Relaxed structures: In5P4Sb

One point defect at a time was put into In5P4Sb: In vacancy (next to 4 P); Sb interstitial. The perfect cell has 30 atoms. Its lattice was held, and the atoms relaxed.

A neutral In vacancy (next to 4 P) in In5P4Sb (I-4), 30-atom cell, spin-polarized, relaxed in PBEsol (Quantum ESPRESSO):
{"group": "I-4", "cell": {"a": 9.472, "c": 18.004}, "sites": [["In", "4e", 0, 0, 0.333], ["In", "8g", 0.099, 0.7174, 0.1555], ["In", "8g", 0.1121, 0.7187, 0.8286], ["In", "8g", 0.1142, 0.7085, 0.4896], ["P", "8g", 0.0939, 0.1753, 0.0753], ["P", "8g", 0.1001, 0.1965, 0.4171], ["P", "8g", 0.1001, 0.1955, 0.7511], ["Sb", "2c", 0, 0.5, 0.25], ["Sb", "4f", 0, 0.5, 0.5837]]}

A neutral Sb interstitial in In5P4Sb (I-4), 30-atom cell, relaxed in PBEsol (Quantum ESPRESSO):
31
Lattice="-9.4717 0 0 0 -9.4717 0 -4.7359 -4.7359 9.0022" pbc="T T T"
P -2.916 -0.998 0.018
P -0.904 -6.646 0.073
Sb -4.832 -4.756 0.097
In -7.419 -1.097 1.249
In -1.795 -8.632 1.366
In -9.7 -4.599 1.44
In -5.381 -7.123 1.461
In -3.776 -2.742 1.688
P -7.358 -4.393 2.176
Sb -9.361 -9.703 3.008
P -3.474 -7.735 2.989
P -5.594 -1.565 2.953
P -1.95 -3.789 3.077
Sb -6.803 -6.273 3.672
In -6.967 -3.168 4.336
In -2.797 -5.759 4.383
In -4.704 -9.313 4.538
In -10.567 -11.515 4.702
In -8.707 -7.819 4.891
Sb -4.961 -4.669 5.782
P -12.427 -10.423 6.02
P -6.621 -8.672 6.11
P -10.568 -6.657 6.07
P -8.641 -12.317 6.152
In -11.607 -8.524 7.463
In -5.875 -6.668 7.476
In -9.466 -4.856 7.477
In -13.262 -12.245 7.571
In -7.495 -10.522 7.578
P -11.36 -13.351 8.858
P -13.452 -7.53 8.866
